Relaxed structures: AuSn

Films of AuSn with (11-20) faces were cut to different thicknesses. Each has the bulk's composition, and bare surfaces. The in-plane lattice was held at the bulk's, and all atoms relaxed.

AuSn (P63/mmc), relaxed in LDA (GPAW):
{"group": "P6_3/mmc", "cell": {"a": 4.282, "c": 5.534}, "sites": [["Au", "2a", 0, 0, 0], ["Sn", "2c", "1/3", "2/3", 0.25]]}

The (11-20) surface of AuSn (P63/mmc), 4.3 Å film, relaxed in LDA (GPAW):
8
Lattice="5.5339 0 0 0 7.4159 0 0 0 15.1501" pbc="T T F"
Sn 4.15 1.853 6.169
Sn 1.383 5.563 6.169
Au 0 0 7.576
Au 2.767 0 7.576
Au 0 3.708 7.574
Au 2.767 3.708 7.574
Sn 1.383 1.855 8.981
Sn 4.15 5.561 8.981

The (11-20) surface of AuSn (P63/mmc), 6.5 Å film, relaxed in LDA (GPAW):
12
Lattice="5.5339 0 0 0 7.4159 0 0 0 17.3002" pbc="T T F"
Sn 4.15 1.251 6.494
Sn 1.383 6.164 6.494
Au 0 3.708 6.684
Au 2.767 3.708 6.684
Au 0 0 8.65
Au 2.767 0 8.65
Sn 1.383 2.362 8.65
Sn 4.15 5.054 8.65
Au 0 3.708 10.617
Au 2.767 3.708 10.617
Sn 4.15 1.251 10.806
Sn 1.383 6.164 10.806

The (11-20) surface of AuSn (P63/mmc), 8.6 Å film, relaxed in LDA (GPAW):
16
Lattice="5.5339 0 0 0 7.4159 0 0 0 19.4503" pbc="T T F"
Sn 4.15 1.258 6.476
Sn 1.383 6.158 6.476
Au 0 3.708 6.703
Au 2.767 3.708 6.703
Au 0 0 8.587
Au 2.767 0 8.587
Sn 1.383 2.422 8.71
Sn 4.15 4.994 8.71
Sn 4.15 1.286 10.74
Sn 1.383 6.13 10.74
Au 0 3.708 10.863
Au 2.767 3.708 10.863
Au 0 0 12.747
Au 2.767 0 12.747
Sn 1.383 2.45 12.974
Sn 4.15 4.966 12.974
